Crystal record: WCoAs8 (P-31c)

The starting structure is that of WNiP8 (P-31c), with Ni replaced by Co, and P replaced by As.

VASP relaxed the atoms and the lattice in PBE, with PBE PAW potentials (Co, As, W_sv), a 520 eV cutoff, Gaussian smearing of 0.1 eV and 5×5×3 k-points along the computed cell's own vectors. The spins are collinear and spin–orbit coupling is left out, so no moment has an orbital part. An atom's moment is the part within a sphere round it, so the atoms' moments needn't add up to the cell's.

Computing times, on virtual CPUs of a shared Intel Xeon server
Method | k-points | Work | Runs | Total CPU time
PBE (VASP) | 5×5×3 | 1 cell of 20 atoms, relaxed | 3 | 48 min
A total includes any relaxation, mostly from another method's geometry, and further runs for band edges, spin states, other properties or references, whose cells and meshes can differ.

The PBE formation energy is against the pure elements, each relaxed by the same method, and has no fitted corrections. In a test on known compounds, such values lay typically 0.05 eV per atom from measured enthalpies, and over 0.18 in one case of ten. It doesn't show whether the crystal is stable against other compounds.

Property | Method and value
Net spin moment of the 20-atom cell | PBE gives 0.00 μB
Formation energy | PBE gives −0.053 eV/atom
Volume | PBE gives 18.17 Å³ per atom

In PBE the state given has no atom with a moment of 0.1 μB or more, and no gap or one of under 0.1 eV. Its spins started with sizes of 2.5 μB on Co. The crystal was first relaxed from a start with parallel spins, and one other pattern of signs was then tried at that geometry. That ended with much the same moments as the first. An order that wasn't tried may lie lower. The relaxation kept the symmetry of the atoms and their starting spins. Any distortions of under 0.02 Å were then averaged out.

The crystal is trigonal (P-31c). Its 20-atom cell in POSCAR format:
WCoAs8
1.0
6.6551 0 0
-3.3276 5.7635 0
0 0 9.4735
Co As W
2 16 2
Direct
0 0 0.5
0 0 0
0.6667 0.3333 0.5281
0.3333 0.6667 0.4719
0.6667 0.3333 0.9719
0.3333 0.6667 0.0281
0.7236 0.0274 0.6475
0.2764 0.9726 0.3525
0.9726 0.6962 0.6475
0.7236 0.6962 0.8525
0.0274 0.3038 0.3525
0.2764 0.3038 0.1475
0.3038 0.2764 0.6475
0.9726 0.2764 0.8525
0.6962 0.7236 0.3525
0.0274 0.7236 0.1475
0.3038 0.0274 0.8525
0.6962 0.9726 0.1475
0.3333 0.6667 0.75
0.6667 0.3333 0.25

Spin moments in μB, in the same order of atoms:
PBE: 0.00 0.00 0.00 0.00 0.00 0.00 0.00 0.00 0.00 0.00 0.00 0.00 0.00 0.00 0.00 0.00 0.00 0.00 0.00 0.00